Relaxed structures: HfTa2N

Films of HfTa2N with (100) faces were cut to different thicknesses. Each has the bulk's composition, and bare surfaces. Indices refer to the conventional cell of the ordered crystal (P4/nmm). The in-plane lattice was held at the bulk's, and all atoms relaxed.

The (100) surface of HfTa2N (P4/nmm), 4.9 Å film, relaxed in r2SCAN:
12
Lattice="3.2911 0 0 0 11.1559 0 0 0 16.258" pbc="T T F"
Ta 1.646 8.091 6.567
N 1.646 10.067 6.583
Hf 1.646 1.015 6.651
Ta 1.646 4.801 6.719
N 0 0.974 8.129
Ta 0 3.19 8.129
Ta 0 6.473 8.129
Hf 0 9.944 8.129
Ta 1.646 4.801 9.539
Hf 1.646 1.015 9.607
Ta 1.646 8.091 9.691
N 1.646 10.067 9.676

The (100) surface of HfTa2N (P4/nmm), 4.9 Å film, relaxed in PBEsol:
12
Lattice="3.2611 0 0 0 11.1484 0 0 0 16.258" pbc="T T F"
Ta 1.631 8.081 6.572
N 1.631 10.051 6.583
Hf 1.631 1.007 6.66
Ta 1.631 4.807 6.719
N 0 0.984 8.129
Ta 0 3.188 8.129
Ta 0 6.466 8.129
Hf 0 9.951 8.129
Ta 1.631 4.807 9.539
Hf 1.631 1.007 9.598
Ta 1.631 8.081 9.686
N 1.631 10.051 9.675

The (100) surface of HfTa2N (P4/nmm), 6.5 Å film, relaxed in r2SCAN:
16
Lattice="3.2911 0 0 0 11.1559 0 0 0 17.887" pbc="T T F"
Ta 1.646 7.997 6.449
Ta 1.646 4.992 6.525
Hf 1.646 0.902 6.621
N 1.646 9.96 6.709
Ta 0 3.234 7.841
N 0 0.956 8.044
Ta 0 6.51 8.194
Hf 0 9.882 8.26
Hf 1.646 1.274 9.627
Ta 1.646 4.646 9.693
N 1.646 10.2 9.843
Ta 1.646 7.922 10.046
N 0 1.196 11.178
Hf 0 10.254 11.266
Ta 0 3.158 11.438
Ta 0 6.164 11.362

The (100) surface of HfTa2N (P4/nmm), 6.5 Å film, relaxed in PBEsol:
16
Lattice="3.2611 0 0 0 11.1484 0 0 0 17.887" pbc="T T F"
Ta 1.631 8.004 6.479
Hf 1.631 0.912 6.637
Ta 1.631 4.955 6.561
N 1.631 9.962 6.698
Ta 0 3.216 7.899
N 0 0.98 8.047
Ta 0 6.499 8.19
Hf 0 9.913 8.251
Hf 1.631 1.235 9.636
Ta 1.631 4.65 9.697
N 1.631 10.169 9.84
Ta 1.631 7.932 9.988
N 0 1.187 11.189
Ta 0 6.193 11.326
Hf 0 10.237 11.25
Ta 0 3.144 11.408

The (100) surface of HfTa2N (P4/nmm), 8.1 Å film, relaxed in r2SCAN:
20
Lattice="3.2911 0 0 0 11.1559 0 0 0 19.516" pbc="T T F"
Ta 1.646 8.095 6.463
Ta 1.646 4.833 6.629
Hf 1.646 1.027 6.722
N 1.646 10.068 6.655
Ta 0 3.218 8.032
Ta 0 6.445 8.042
N 0 0.97 8.137
Hf 0 9.91 8.175
Hf 1.646 1.189 9.758
Ta 1.646 4.777 9.758
Ta 1.646 7.935 9.758
N 1.646 10.117 9.758
Hf 0 9.91 11.341
N 0 0.97 11.379
Ta 0 3.218 11.484
Ta 0 6.445 11.474
Hf 1.646 1.027 12.795
Ta 1.646 4.833 12.887
N 1.646 10.068 12.861
Ta 1.646 8.095 13.053

The (100) surface of HfTa2N (P4/nmm), 8.1 Å film, relaxed in PBEsol:
20
Lattice="3.2611 0 0 0 11.1484 0 0 0 19.516" pbc="T T F"
Ta 1.631 8.079 6.494
Ta 1.631 4.818 6.649
Hf 1.631 1.021 6.731
N 1.631 10.057 6.659
N 0 0.991 8.145
Ta 0 3.208 8.064
Ta 0 6.445 8.054
Hf 0 9.932 8.17
Hf 1.631 1.145 9.758
Ta 1.631 4.792 9.758
Ta 1.631 7.945 9.758
N 1.631 10.093 9.758
Hf 0 9.932 11.346
N 0 0.991 11.371
Ta 0 3.208 11.452
Ta 0 6.445 11.462
Hf 1.631 1.021 12.785
Ta 1.631 4.818 12.867
N 1.631 10.057 12.857
Ta 1.631 8.079 13.022

The (100) surface of HfTa2N (P4/nmm), 9.8 Å film, relaxed in r2SCAN:
24
Lattice="3.2911 0 0 0 11.1559 0 0 0 21.1451" pbc="T T F"
Ta 1.646 8.069 6.475
Ta 1.646 4.843 6.577
Hf 1.646 0.984 6.674
N 1.646 10.028 6.687
Ta 0 3.186 7.968
Ta 0 6.461 8.038
N 0 0.965 8.134
Hf 0 9.931 8.206
Ta 1.646 4.746 9.645
Hf 1.646 1.141 9.705
Ta 1.646 7.928 9.774
N 1.646 10.075 9.808
N 0 1.081 11.337
Ta 0 3.228 11.371
Hf 0 10.015 11.44
Ta 0 6.41 11.5
Hf 1.646 1.225 12.939
N 1.646 10.191 13.011
Ta 1.646 4.695 13.107
Ta 1.646 7.97 13.178
N 0 1.128 14.458
Hf 0 10.172 14.471
Ta 0 6.313 14.568
Ta 0 3.087 14.67

The (100) surface of HfTa2N (P4/nmm), 9.8 Å film, relaxed in PBEsol:
24
Lattice="3.2611 0 0 0 11.1484 0 0 0 21.1451" pbc="T T F"
Ta 1.631 8.054 6.517
Ta 1.631 4.827 6.608
Hf 1.631 0.979 6.694
N 1.631 10.016 6.697
Ta 0 3.177 8.014
N 0 0.986 8.141
Ta 0 6.448 8.065
Hf 0 9.952 8.211
Hf 1.631 1.108 9.713
Ta 1.631 4.751 9.659
Ta 1.631 7.936 9.781
N 1.631 10.054 9.81
N 0 1.094 11.335
Ta 0 3.213 11.364
Hf 0 10.04 11.432
Ta 0 6.397 11.486
Hf 1.631 1.197 12.934
N 1.631 10.163 13.004
Ta 1.631 4.701 13.08
Ta 1.631 7.971 13.131
N 0 1.132 14.448
Ta 0 6.322 14.537
Hf 0 10.17 14.451
Ta 0 3.094 14.628
